Magnetic moments of HfV2SnO8 (I-42m)

The starting structure is that of Hf3GeO8 (I-42m), with the Hf on one of its sites replaced by V, and Ge replaced by Sn.

Method
VASP relaxed the atoms and the lattice in PBE+U, with PBE PAW potentials (O, V_pv, Sn_d, Hf_pv), a 520 eV cutoff, Gaussian smearing of 0.05 eV, U = 3.25 eV on V d and 6×6×6 k-points along the computed cell's own vectors. r2SCAN was run once at that geometry, with no U, from the same starting spins. The spins are collinear and spin–orbit coupling is left out, so no moment has an orbital part. An atom's moment is the part within a sphere round it, so the atoms' moments needn't add up to the cell's. In a test, such moments on V to Ni lay typically 0.2 to 0.4 μB from measured ordered moments. In a test, a search of spin orders like the one below ended with antiparallel spins for three in four known antiferromagnets, and with parallel ones for seven in eight ferromagnets.

Computing times, on virtual CPUs of a shared Intel Xeon server
Method | k-points | Work | Runs | Total CPU time
PBE+U (VASP) | 6×6×6 | 1 cell of 12 atoms, relaxed | 5 | 54 min
r2SCAN (VASP) | 6×6×6 | 1 cell of 12 atoms, fixed geometry | 1 | 19 min
A total includes any relaxation, mostly from another method's geometry, and further runs for band edges, spin states, other properties or references, whose cells and meshes can differ.

A machine-learned potential finds that the relaxed structure, once disturbed, distorts and gains about 47 meV per atom or more. The PBE+U formation energy is against the pure elements, each relaxed by the same method but with no U on V. It includes the fitted corrections of Wang et al. (2021) that the Materials Project uses: −0.687 eV for each O and −1.700 eV for each V. In a test on known compounds, such values lay typically 0.05 eV per atom from measured enthalpies, and over 0.18 in one case of ten. It doesn't show whether the crystal is stable against other compounds.

Structure
The crystal is tetragonal, I-42m (No. 121), with a = 4.933 Å, c = 10.505 Å. These and the sites are of the conventional cell, and the computed one has 12 atoms.

Element | Site | Position | Spin moment in PBE+U (μB) | Spin moment in r2SCAN (μB)
O | 8i | 0.2671, 0.2671, 0.1644 | −0.05 | −0.08
O | 8i | 0.2553, 0.2553, 0.4028 | −0.01 | −0.01
V | 4d | 0, 1/2, 1/4 | 1.08 | 1.13
Sn | 2a | 0, 0, 0 | 0.00 | 0.01
Hf | 2b | 0, 0, 1/2 | 0.01 | 0.01

Results
Property | Method and value
Net spin moment of the 12-atom cell | PBE+U gives 2.00 μB, r2SCAN gives 2.00 μB
Formation energy | PBE+U gives −2.574 eV/atom
Volume | PBE+U gives 10.65 Å³ per atom

In PBE+U the state given has parallel spins, and a gap at the computed k-points. Its spins started with sizes of 3 μB on V. The crystal was first relaxed from a start with parallel spins, and two other patterns of signs were then tried at that geometry. The first state is the one given. The nearest other had antiparallel spins that cancel, and lay within 1 meV per atom of V of it, above or below. So small a difference leaves the true order open. The relaxation kept the symmetry of the atoms and their starting spins. Any distortions of under 0.02 Å were then averaged out.